Crystal record: Mg5CdAs4 (P-42m)

Mg5CdAs4 was built from Zn3P2 (Pn-3m) by replacing Zn by Mg, then replacing P by As, then replacing 16.7% of the Mg by Cd in an ordered pattern.

We optimised the atoms and lattice with plane-wave r2SCAN in our DFT code, keeping the symmetry. We then ran the hybrid HSEsol (VASP) on the result. For comparison we relaxed it with PBE (our DFT code) and the machine-learned potential PET-OMat-S.

Computing times, on virtual CPUs of a shared Intel Xeon (Granite Rapids) server
Method | k-points | One run
r2SCAN (our DFT code) | 4×4×4 | 18 s on 8 CPUs
r2SCAN (VASP) | 4×4×4 | not given
PBE (our DFT code) | 4×4×4 | 64 s on 1 CPU
r2SCAN+D4 (our DFT code) | 4×4×4 | 99 s on 1 CPU
HSEsol (VASP) | 2×2×2 | not given
PET-OMat-S | n/a | under 1 s on 1 CPU
One run is the wall time to compute the 10-atom cell from scratch, at fixed geometry with those k-points, plus any analysis of its bands, orbitals and charges, which differs between methods.

A machine-learned potential finds that this structure, once disturbed, distorts and gains at least 121 meV per atom.

Property | Method and value
Band gap (eV) | r2SCAN gives 0.63, HSEsol gives 0.85, PBE gives 0.07
Formation energy (eV/atom) | r2SCAN gives −0.519, PBE gives −0.378, PET-OMat-S gives −0.365
Volume per atom (Å³) | r2SCAN gives 23.76, PBE gives 24.43, PET-OMat-S gives 24.54
Harmonic-mean electron mass (m_e) | r2SCAN gives 0.103
Harmonic-mean hole mass (m_e) | r2SCAN gives 0.48

In r2SCAN the gap is indirect; the valence edge is mainly As p; the conduction edge is mainly Cd s and As s. Local-orbital rev-vdW-DF2 in the program CP2K has no result, as it failed a test of convergence.

At 0 K, PBE finds it unstable, with imaginary vibration at the zone centre (down to 55i cm⁻¹).

The crystal is tetragonal (P-42m). Its primitive cell in POSCAR format:
Mg5CdAs4
1.0
6.174 0 0
0 6.2326 0
0 0 6.174
As Cd Mg
4 1 5
Direct
0.2438 0.7492 0.7562
0.7562 0.7492 0.2438
0.7562 0.2508 0.7562
0.2438 0.2508 0.2438
0.5 0 0.5
0.5 0.5 0
0 0.5 0
0 0 0.5
0.5 0 0
0 0.5 0.5